Relaxed structures: PrIrGe

Films of PrIrGe with (010) faces were cut to different thicknesses. Each has the bulk's composition, and bare surfaces. The in-plane lattice was held at the bulk's, and all atoms relaxed.

PrIrGe (Pnma), spin-polarized, relaxed in PBEsol:
{"group": "Pnma", "cell": {"a": 7.329, "b": 4.374, "c": 7.029}, "sites": [["Ge", "4c", 0.1989, 0.25, 0.6128], ["Ir", "4c", 0.1409, 0.75, 0.4315], ["Pr", "4c", 0.0148, 0.25, 0.1697]]}

PrIrGe (Pnma), spin-polarized, relaxed in r2SCAN:
{"group": "Pnma", "cell": {"a": 7.404, "b": 4.476, "c": 7.111}, "sites": [["Ge", "4c", 0.1943, 0.25, 0.6109], ["Ir", "4c", 0.1435, 0.75, 0.4276], ["Pr", "4c", 0.0176, 0.25, 0.1736]]}

The (010) surface of PrIrGe (Pnma), 4.4 Å film, spin-polarized, relaxed in PBEsol:
12
Lattice="7.0276 0 0 0 7.3305 0 0 0 15.1872" pbc="T T F"
Ge 0.907 2.465 6.236
Ge 2.607 6.13 6.236
Pr 4.739 3.481 6.427
Pr 5.802 7.147 6.427
Ir 2.894 1.209 6.961
Ir 0.62 4.874 6.961
Ir 6.407 2.456 8.226
Ir 4.134 6.122 8.226
Pr 1.225 0.184 8.76
Pr 2.288 3.849 8.76
Ge 4.42 1.2 8.951
Ge 6.121 4.866 8.951
